Relaxed structures: Cs6Tl3Ti3Br17Cl

A second Cl atom was put on Br sites at different distances from the first, in Cl-doped Cs2TlTiBr6. All runs used one cell of 30 atoms, in which the atoms and the lattice relaxed.

Cs6Tl3Ti3Br17Cl (I4mm), spin-polarized, relaxed in r2SCAN (doubtful: the run may have ended in a false, metastable or unconverged electronic or spin state):
{"group": "I4mm", "cell": {"a": 8.131, "c": 34.066}, "sites": [["Br", "2a", 0, 0, 0.0891], ["Br", "2a", 0, 0, 0.2414], ["Br", "2a", 0, 0, 0.425], ["Br", "2a", 0, 0, 0.5749], ["Br", "2a", 0, 0, 0.7606], ["Br", "8c", 0.225, 0.225, 0.1655], ["Br", "8c", 0.2267, 0.2267, 0.4996], ["Br", "8c", 0.2268, 0.2268, 0.8356], ["Cl", "2a", 0, 0, 0.906], ["Cs", "4b", 0, 0.5, 0.0808], ["Cs", "4b", 0, 0.5, 0.253], ["Cs", "4b", 0, 0.5, 0.4167], ["Ti", "2a", 0, 0, 0.1652], ["Ti", "2a", 0, 0, 0.4997], ["Ti", "2a", 0, 0, 0.8367], ["Tl", "2a", 0, 0, 0.3323], ["Tl", "2a", 0, 0, 0.6679], ["Tl", "2a", 0, 0, 0.9974]]}

Cs6Tl3Ti3Br17Cl (I4mm), spin-polarized, relaxed in PBEsol:
{"group": "I4mm", "cell": {"a": 7.992, "c": 33.605}, "sites": [["Br", "2a", 0, 0, 0.0892], ["Br", "2a", 0, 0, 0.2413], ["Br", "2a", 0, 0, 0.4243], ["Br", "2a", 0, 0, 0.5759], ["Br", "2a", 0, 0, 0.7601], ["Br", "8c", 0.2263, 0.2263, 0.1656], ["Br", "8c", 0.2266, 0.2266, 0.4999], ["Br", "8c", 0.2267, 0.2267, 0.8355], ["Cl", "2a", 0, 0, 0.9068], ["Cs", "4b", 0, 0.5, 0.0828], ["Cs", "4b", 0, 0.5, 0.2508], ["Cs", "4b", 0, 0.5, 0.4161], ["Ti", "2a", 0, 0, 0.1651], ["Ti", "2a", 0, 0, 0.5], ["Ti", "2a", 0, 0, 0.8365], ["Tl", "2a", 0, 0, 0.3328], ["Tl", "2a", 0, 0, 0.6678], ["Tl", "2a", 0, 0, 0.9969]]}

Cs6Tl3Ti3Br16Cl2 (Cm), close pair, spin-polarized, relaxed in PBEsol:
{"group": "Cm", "cell": {"a": 11.216, "b": 11.305, "c": 17.71, "beta": 108.29}, "sites": [["Br", "2a", 0.0607, 0, 0.6674], ["Br", "2a", 0.0736, 0.5, 0.1518], ["Br", "2a", 0.1078, 0.5, 0.6697], ["Br", "2a", 0.2274, 0.5, 0.0012], ["Br", "2a", 0.2455, 0, 0.4799], ["Br", "2a", 0.2576, 0.5, 0.517], ["Br", "2a", 0.272, 0, 0.9994], ["Br", "2a", 0.4119, 0.5, 0.8216], ["Br", "2a", 0.4255, 0, 0.8481], ["Br", "2a", 0.4404, 0.5, 0.3306], ["Br", "4b", 0.1687, 0.2273, 0.3288], ["Br", "4b", 0.3344, 0.2737, 0.6689], ["Br", "4b", 0.4996, 0.2265, 0.0001], ["Cl", "2a", 0.0946, 0, 0.1861], ["Cl", "2a", 0.3821, 0, 0.3267], ["Cs", "4b", 0.1673, 0.2503, 0.8346], ["Cs", "4b", 0.3333, 0.2497, 0.1686], ["Cs", "4b", 0.4979, 0.2529, 0.4984], ["Ti", "2a", 0.1697, 0, 0.3269], ["Ti", "2a", 0.3346, 0.5, 0.6698], ["Ti", "2a", 0.4994, 0, 0.9998], ["Tl", "2a", 0.0028, 0, 0.0065], ["Tl", "2a", 0.16, 0.5, 0.3342], ["Tl", "2a", 0.3321, 0, 0.6641]]}

Cs6Tl3Ti3Br16Cl2 (Cm), middle pair, spin-polarized, relaxed in r2SCAN:
{"group": "Cm", "cell": {"a": 11.405, "b": 11.484, "c": 17.992, "beta": 108.25}, "sites": [["Br", "2a", 0.0631, 0, 0.6732], ["Br", "2a", 0.0876, 0.5, 0.1514], ["Br", "2a", 0.1044, 0.5, 0.6659], ["Br", "2a", 0.2399, 0, 0.4784], ["Br", "2a", 0.264, 0.5, 0.5174], ["Br", "2a", 0.2801, 0, 0.0049], ["Br", "2a", 0.3911, 0, 0.3271], ["Br", "2a", 0.4041, 0.5, 0.8226], ["Br", "2a", 0.4203, 0, 0.8481], ["Br", "2a", 0.4378, 0.5, 0.3299], ["Br", "4b", 0.0036, 0.2724, 0.0002], ["Br", "4b", 0.1642, 0.2268, 0.3292], ["Br", "4b", 0.3336, 0.2766, 0.6691], ["Cl", "2a", 0.0948, 0, 0.1877], ["Cl", "2a", 0.2136, 0.5, 0.996], ["Cs", "4b", 0.1659, 0.2498, 0.8358], ["Cs", "4b", 0.3357, 0.2482, 0.1696], ["Cs", "4b", 0.4972, 0.2499, 0.4944], ["Ti", "2a", 0.0066, 0.5, 0.0001], ["Ti", "2a", 0.1632, 0, 0.3268], ["Ti", "2a", 0.3338, 0.5, 0.6696], ["Tl", "2a", 0.1672, 0.5, 0.3343], ["Tl", "2a", 0.3315, 0, 0.665], ["Tl", "2a", 0.4963, 0.5, 0.005]]}

Cs6Tl3Ti3Br16Cl2 (Cm), middle pair, spin-polarized, relaxed in PBEsol:
{"group": "Cm", "cell": {"a": 11.217, "b": 11.308, "c": 17.717, "beta": 108.34}, "sites": [["Br", "2a", 0.0619, 0, 0.6707], ["Br", "2a", 0.0809, 0.5, 0.1516], ["Br", "2a", 0.1068, 0.5, 0.6686], ["Br", "2a", 0.2407, 0, 0.4796], ["Br", "2a", 0.2603, 0.5, 0.5176], ["Br", "2a", 0.276, 0, 0.0016], ["Br", "2a", 0.3913, 0, 0.3276], ["Br", "2a", 0.4089, 0.5, 0.8222], ["Br", "2a", 0.4253, 0, 0.848], ["Br", "2a", 0.4371, 0.5, 0.329], ["Br", "4b", 0.0039, 0.2726, 0.0002], ["Br", "4b", 0.1643, 0.2266, 0.3289], ["Br", "4b", 0.3341, 0.2738, 0.669], ["Cl", "2a", 0.0931, 0, 0.1859], ["Cl", "2a", 0.2172, 0.5, 0.9985], ["Cs", "4b", 0.1666, 0.249, 0.8351], ["Cs", "4b", 0.3326, 0.2475, 0.1675], ["Cs", "4b", 0.4991, 0.2502, 0.4984], ["Ti", "2a", 0.0063, 0.5, 0.9999], ["Ti", "2a", 0.1632, 0, 0.3267], ["Ti", "2a", 0.3344, 0.5, 0.6699], ["Tl", "2a", 0.1673, 0.5, 0.3344], ["Tl", "2a", 0.3318, 0, 0.6644], ["Tl", "2a", 0.4963, 0.5, 0.0058]]}

Cs6Tl3Ti3Br16Cl2 (I4mm), far pair, spin-polarized, relaxed in r2SCAN:
{"group": "I4mm", "cell": {"a": 8.146, "c": 33.682}, "sites": [["Br", "2a", 0, 0, 0.0896], ["Br", "2a", 0, 0, 0.2409], ["Br", "2a", 0, 0, 0.4258], ["Br", "2a", 0, 0, 0.5771], ["Br", "8c", 0.2268, 0.2268, 0.1657], ["Br", "8c", 0.2268, 0.2268, 0.501], ["Br", "8c", 0.2271, 0.2271, 0.8333], ["Cl", "2a", 0, 0, 0.7626], ["Cl", "2a", 0, 0, 0.9041], ["Cs", "4b", 0, 0.5, 0.0833], ["Cs", "4b", 0, 0.5, 0.2507], ["Cs", "4b", 0, 0.5, 0.416], ["Ti", "2a", 0, 0, 0.1651], ["Ti", "2a", 0, 0, 0.5016], ["Ti", "2a", 0, 0, 0.8333], ["Tl", "2a", 0, 0, 0.3333], ["Tl", "2a", 0, 0, 0.6713], ["Tl", "2a", 0, 0, 0.9953]]}

Cs6Tl3Ti3Br16Cl2 (I4mm), far pair, spin-polarized, relaxed in PBEsol:
{"group": "I4mm", "cell": {"a": 7.997, "c": 33.326}, "sites": [["Br", "2a", 0, 0, 0.0887], ["Br", "2a", 0, 0, 0.2416], ["Br", "2a", 0, 0, 0.4251], ["Br", "2a", 0, 0, 0.5779], ["Br", "8c", 0.2266, 0.2266, 0.501], ["Br", "8c", 0.2266, 0.2266, 0.1656], ["Br", "8c", 0.2271, 0.2271, 0.8333], ["Cl", "2a", 0, 0, 0.7621], ["Cl", "2a", 0, 0, 0.9045], ["Cs", "4b", 0, 0.5, 0.0833], ["Cs", "4b", 0, 0.5, 0.2513], ["Cs", "4b", 0, 0.5, 0.4154], ["Ti", "2a", 0, 0, 0.1651], ["Ti", "2a", 0, 0, 0.5016], ["Ti", "2a", 0, 0, 0.8333], ["Tl", "2a", 0, 0, 0.3333], ["Tl", "2a", 0, 0, 0.6709], ["Tl", "2a", 0, 0, 0.9957]]}

Cs2TlTiBr6 (I4/mmm), spin-polarized, relaxed in r2SCAN (doubtful: the run may have ended in a false, metastable or unconverged electronic or spin state):
{"group": "I4/mmm", "cell": {"a": 8.1, "c": 11.499}, "sites": [["Br", "4e", 0, 0, 0.2737], ["Br", "8h", 0.2252, 0.2252, 0.5], ["Cs", "4d", 0, 0.5, 0.25], ["Ti", "2b", 0, 0, 0.5], ["Tl", "2a", 0, 0, 0]]}
